Relaxed structures: MgHgSe2

In MgHgSe2, every Hg atom was replaced by Cd or Pb. Each began in the structure of MgHgSe2, and the atoms and the lattice relaxed within its symmetry.

MgHgSe2 (I-42d), relaxed in HSE06 (our DFT code):
{"group": "I-42d", "cell": {"a": 6.044, "c": 12.191}, "sites": [["Hg", "4b", 0, 0, 0.5], ["Mg", "4a", 0, 0, 0], ["Se", "8d", 0.2362, 0.75, 0.125]]}

MgHgSe2 (I-42d), relaxed in TM (VASP):
{"group": "I-42d", "cell": {"a": 6.014, "c": 12.15}, "sites": [["Hg", "4b", 0, 0, 0.5], ["Mg", "4a", 0, 0, 0], ["Se", "8d", 0.2334, 0.75, 0.125]]}

MgHgSe2 (I-42d), relaxed in r2SCANh (VASP):
{"group": "I-42d", "cell": {"a": 6.027, "c": 12.16}, "sites": [["Hg", "4b", 0, 0, 0.5], ["Mg", "4a", 0, 0, 0], ["Se", "8d", 0.2342, 0.75, 0.125]]}

MgHgSe2 (I-42d), relaxed in LDA (SIESTA):
{"group": "I-42d", "cell": {"a": 5.85, "c": 12.297}, "sites": [["Hg", "4b", 0, 0, 0.5], ["Mg", "4a", 0, 0, 0], ["Se", "8d", 0.2388, 0.75, 0.125]]}

MgCdSe2 (I-42d), relaxed in HSE06 (our DFT code):
{"group": "I-42d", "cell": {"a": 6.041, "c": 12.112}, "sites": [["Cd", "4b", 0, 0, 0.5], ["Mg", "4a", 0, 0, 0], ["Se", "8d", 0.2381, 0.75, 0.125]]}

MgCdSe2 (I-42d), relaxed in TM (VASP):
{"group": "I-42d", "cell": {"a": 6.003, "c": 12.038}, "sites": [["Cd", "4b", 0, 0, 0.5], ["Mg", "4a", 0, 0, 0], ["Se", "8d", 0.2367, 0.75, 0.125]]}

MgCdSe2 (I-42d), relaxed in r2SCANh (VASP):
{"group": "I-42d", "cell": {"a": 6.02, "c": 12.067}, "sites": [["Cd", "4b", 0, 0, 0.5], ["Mg", "4a", 0, 0, 0], ["Se", "8d", 0.2368, 0.75, 0.125]]}

MgPbSe2 (I-42d), unstable to distortion according to a learned potential, relaxed in PBEsol (Quantum ESPRESSO):
{"group": "I-42d", "cell": {"a": 6.44, "c": 12.274}, "sites": [["Mg", "4a", 0, 0, 0], ["Pb", "4b", 0, 0, 0.5], ["Se", "8d", 0.2022, 0.75, 0.125]]}

MgPbSe2 (I-42d), unstable to distortion according to a learned potential, relaxed in r2SCAN (our DFT code):
{"group": "I-42d", "cell": {"a": 6.521, "c": 12.157}, "sites": [["Mg", "4a", 0, 0, 0], ["Pb", "4b", 0, 0, 0.5], ["Se", "8d", 0.1995, 0.75, 0.125]]}

MgPbSe2 (I-42d), unstable to distortion according to a learned potential, relaxed in r2SCANh (VASP):
{"group": "I-42d", "cell": {"a": 6.515, "c": 12.099}, "sites": [["Mg", "4a", 0, 0, 0], ["Pb", "4b", 0, 0, 0.5], ["Se", "8d", 0.199, 0.75, 0.125]]}

MgPbSe2 (I-42d), unstable to distortion according to a learned potential, relaxed in LDA (SIESTA):
{"group": "I-42d", "cell": {"a": 6.411, "c": 12.131}, "sites": [["Mg", "4a", 0, 0, 0], ["Pb", "4b", 0, 0, 0.5], ["Se", "8d", 0.2025, 0.75, 0.125]]}

MgCdSe2 (I-42d), held on the lattice of MgHgSe2, relaxed in HSE06 (our DFT code):
{"group": "I-42d", "cell": {"a": 6.044, "c": 12.192}, "sites": [["Cd", "4b", 0, 0, 0.5], ["Mg", "4a", 0, 0, 0], ["Se", "8d", 0.2382, 0.75, 0.125]]}

MgCdSe2 (I-42d), held on the lattice of MgHgSe2, relaxed in PBEsol (Quantum ESPRESSO):
{"group": "I-42d", "cell": {"a": 6.007, "c": 12.171}, "sites": [["Cd", "4b", 0, 0, 0.5], ["Mg", "4a", 0, 0, 0], ["Se", "8d", 0.2402, 0.75, 0.125]]}

MgCdSe2 (I-42d), held on the lattice of MgHgSe2, relaxed in r2SCAN (our DFT code):
{"group": "I-42d", "cell": {"a": 6.042, "c": 12.194}, "sites": [["Cd", "4b", 0, 0, 0.5], ["Mg", "4a", 0, 0, 0], ["Se", "8d", 0.2379, 0.75, 0.125]]}

MgCdSe2 (I-42d), held on the lattice of MgHgSe2, relaxed in TM (VASP):
{"group": "I-42d", "cell": {"a": 6.014, "c": 12.15}, "sites": [["Cd", "4b", 0, 0, 0.5], ["Mg", "4a", 0, 0, 0], ["Se", "8d", 0.2369, 0.75, 0.125]]}

MgCdSe2 (I-42d), held on the lattice of MgHgSe2, relaxed in r2SCANh (VASP):
{"group": "I-42d", "cell": {"a": 6.027, "c": 12.16}, "sites": [["Cd", "4b", 0, 0, 0.5], ["Mg", "4a", 0, 0, 0], ["Se", "8d", 0.237, 0.75, 0.125]]}

MgCdSe2 (I-42d), held on the lattice of MgHgSe2, relaxed in LDA (SIESTA):
{"group": "I-42d", "cell": {"a": 5.851, "c": 12.294}, "sites": [["Cd", "4b", 0, 0, 0.5], ["Mg", "4a", 0, 0, 0], ["Se", "8d", 0.2417, 0.75, 0.125]]}
